Relaxed structures: Be2Si2PSb3

In Be2Si2PSb3, every Be atom was replaced by Mg, Zn or Cd. Each began in the structure of Be2Si2PSb3, and the atoms and the lattice relaxed within its symmetry.

Be2Si2PSb3 (C2), relaxed in WC (Quantum ESPRESSO):
{"group": "C2", "cell": {"a": 12.484, "b": 5.622, "c": 5.608, "beta": 116.35}, "sites": [["Be", "4c", 0.1156, 0.9845, 0.8416], ["P", "2b", 0, 0.7737, 0.5], ["Sb", "2a", 0, 0.2415, 0], ["Sb", "4c", 0.2494, 0.2573, 0.7766], ["Si", "4c", 0.1189, 0.5304, 0.3895]]}

Be2Si2PSb3 (C2), relaxed in mBEEF (VASP):
{"group": "C2", "cell": {"a": 12.495, "b": 5.629, "c": 5.615, "beta": 116.31}, "sites": [["Be", "4c", 0.1161, 0.9851, 0.8417], ["P", "2b", 0, 0.77, 0.5], ["Sb", "2a", 0, 0.2426, 0], ["Sb", "4c", 0.2495, 0.2582, 0.7742], ["Si", "4c", 0.1185, 0.5302, 0.3886]]}

Be2Si2PSb3 (C2), relaxed in PBEsol0+SOC (our DFT code):
{"group": "C2", "cell": {"a": 12.414, "b": 5.59, "c": 5.578, "beta": 116.37}, "sites": [["Be", "4c", 0.1162, 0.9853, 0.8429], ["P", "2b", 0, 0.772, 0.5], ["Sb", "2a", 0, 0.2426, 0], ["Sb", "4c", 0.2495, 0.2575, 0.7743], ["Si", "4c", 0.1187, 0.5296, 0.3888]]}

Mg2Si2PSb3 (C2), relaxed in HSE06 (our DFT code):
{"group": "C2", "cell": {"a": 12.765, "b": 6.27, "c": 6.155, "beta": 117.18}, "sites": [["Mg", "4c", 0.1131, 0.9839, 0.8442], ["P", "2b", 0, 0.717, 0.5], ["Sb", "2a", 0, 0.3, 0], ["Sb", "4c", 0.2488, 0.2619, 0.7232], ["Si", "4c", 0.1186, 0.5255, 0.3873]]}

Mg2Si2PSb3 (C2), relaxed in mBEEF (VASP):
{"group": "C2", "cell": {"a": 12.835, "b": 6.245, "c": 6.132, "beta": 117.04}, "sites": [["Mg", "4c", 0.1137, 0.9846, 0.8435], ["P", "2b", 0, 0.7164, 0.5], ["Sb", "2a", 0, 0.298, 0], ["Sb", "4c", 0.2492, 0.2621, 0.724], ["Si", "4c", 0.1183, 0.5259, 0.3873]]}

Mg2Si2PSb3 (C2), relaxed in PBEsol0+SOC (our DFT code):
{"group": "C2", "cell": {"a": 12.644, "b": 6.236, "c": 6.121, "beta": 117.32}, "sites": [["Mg", "4c", 0.1129, 0.9842, 0.8449], ["P", "2b", 0, 0.7169, 0.5], ["Sb", "2a", 0, 0.3007, 0], ["Sb", "4c", 0.2487, 0.2616, 0.7229], ["Si", "4c", 0.1188, 0.5252, 0.3874]]}

Zn2Si2PSb3 (C2), relaxed in HSE06 (our DFT code):
{"group": "C2", "cell": {"a": 12.853, "b": 5.937, "c": 5.884, "beta": 116.22}, "sites": [["P", "2b", 0, 0.74, 0.5], ["Sb", "2a", 0, 0.2729, 0], ["Sb", "4c", 0.2496, 0.2613, 0.745], ["Si", "4c", 0.1185, 0.5271, 0.3872], ["Zn", "4c", 0.116, 0.985, 0.8432]]}

Zn2Si2PSb3 (C2), relaxed in r2SCAN (our DFT code):
{"group": "C2", "cell": {"a": 12.865, "b": 5.915, "c": 5.87, "beta": 116.23}, "sites": [["P", "2b", 0, 0.7431, 0.5], ["Sb", "2a", 0, 0.2694, 0], ["Sb", "4c", 0.2496, 0.2609, 0.7481], ["Si", "4c", 0.1185, 0.5277, 0.3877], ["Zn", "4c", 0.1158, 0.9849, 0.8425]]}

Zn2Si2PSb3 (C2), relaxed in PBEsol0+SOC (our DFT code):
{"group": "C2", "cell": {"a": 12.746, "b": 5.87, "c": 5.821, "beta": 116.2}, "sites": [["P", "2b", 0, 0.7421, 0.5], ["Sb", "2a", 0, 0.271, 0], ["Sb", "4c", 0.2496, 0.2609, 0.7469], ["Si", "4c", 0.1187, 0.527, 0.3874], ["Zn", "4c", 0.1158, 0.9852, 0.8436]]}

Cd2Si2PSb3 (C2), relaxed in HSE06 (our DFT code):
{"group": "C2", "cell": {"a": 12.979, "b": 6.23, "c": 6.131, "beta": 116.62}, "sites": [["Cd", "4c", 0.1162, 0.9853, 0.8468], ["P", "2b", 0, 0.7167, 0.5], ["Sb", "2a", 0, 0.297, 0], ["Sb", "4c", 0.2496, 0.2627, 0.7213], ["Si", "4c", 0.1178, 0.5249, 0.3863]]}

Cd2Si2PSb3 (C2), relaxed in r2SCAN (our DFT code):
{"group": "C2", "cell": {"a": 12.999, "b": 6.235, "c": 6.136, "beta": 116.65}, "sites": [["Cd", "4c", 0.1158, 0.9854, 0.8459], ["P", "2b", 0, 0.7171, 0.5], ["Sb", "2a", 0, 0.2959, 0], ["Sb", "4c", 0.2497, 0.2627, 0.7226], ["Si", "4c", 0.1178, 0.5252, 0.3866]]}

Cd2Si2PSb3 (C2), relaxed in WC (Quantum ESPRESSO):
{"group": "C2", "cell": {"a": 12.959, "b": 6.186, "c": 6.088, "beta": 116.45}, "sites": [["Cd", "4c", 0.1152, 0.9851, 0.8445], ["P", "2b", 0, 0.7194, 0.5], ["Sb", "2a", 0, 0.2931, 0], ["Sb", "4c", 0.2497, 0.2633, 0.7258], ["Si", "4c", 0.1182, 0.5252, 0.3866]]}

Cd2Si2PSb3 (C2), relaxed in mBEEF (VASP):
{"group": "C2", "cell": {"a": 12.988, "b": 6.208, "c": 6.11, "beta": 116.57}, "sites": [["Cd", "4c", 0.1177, 0.9874, 0.8502], ["P", "2b", 0, 0.7167, 0.5], ["Sb", "2a", 0, 0.2947, 0], ["Sb", "4c", 0.2498, 0.2618, 0.7225], ["Si", "4c", 0.1173, 0.5249, 0.3868]]}

Cd2Si2PSb3 (C2), relaxed in PBEsol0+SOC (our DFT code):
{"group": "C2", "cell": {"a": 12.882, "b": 6.148, "c": 6.058, "beta": 116.54}, "sites": [["Cd", "4c", 0.116, 0.9857, 0.8466], ["P", "2b", 0, 0.7189, 0.5], ["Sb", "2a", 0, 0.2946, 0], ["Sb", "4c", 0.2497, 0.2627, 0.7234], ["Si", "4c", 0.1181, 0.5247, 0.3863]]}
